Crystal record: Rh8Au (I4/mmm)

This crystal was built from Rh8Ni (I4/mmm) by replacing Ni by Au.

Method
We optimised the atoms and lattice with plane-wave PBEsol in VASP, keeping the symmetry. For comparison we relaxed it with the machine-learned potential SevenNet-l3i5.

Computing times, on virtual CPUs of a shared AMD EPYC server
Method | k-points | One run
PBEsol (VASP) | 9×9×9 | 1.8 min on 8 CPUs
r2SCAN (VASP) | 9×9×9 | 6.5 min on 16 CPUs
SevenNet-l3i5 | n/a | under 1 s on 1 CPU
One run is the wall time to compute the 9-atom cell from scratch, at fixed geometry with those k-points, plus any analysis of its bands, orbitals and charges, which differs between methods.

The density of states is a broadened average over interpolated bands, and can be 20% or more from the value at the Fermi level itself.

Structure
{"space_group": "I4/mmm (No. 139)", "abc_angstrom": [8.099, 8.099, 3.809], "angles": [90, 90, 90], "sites": [["Au", "2a", 0, 0, 0], ["Rh", "8h", 0.3282, 0.3282, 0], ["Rh", "8i", 0, 0.3378, 0]]}

Stability
At 0 K, SevenNet-l3i5 finds no imaginary vibration in a supercell of 72 atoms. In PBEsol it is unstable against its elements.

Properties
Formation energy (eV/atom): PBEsol gives 0.075, SevenNet-l3i5 gives 0.029
Volume per atom (Å³): PBEsol gives 13.88, SevenNet-l3i5 gives 14.62
Bulk modulus (GPa): SevenNet-l3i5 gives 244
Density of states at E_F (states/eV per atom): PBEsol gives 1.55

It has no band gap in PBEsol, and the states at the Fermi level are mainly Rh d. The tight-binding model GFN1-xTB disagrees on the bulk modulus, giving 182 GPa.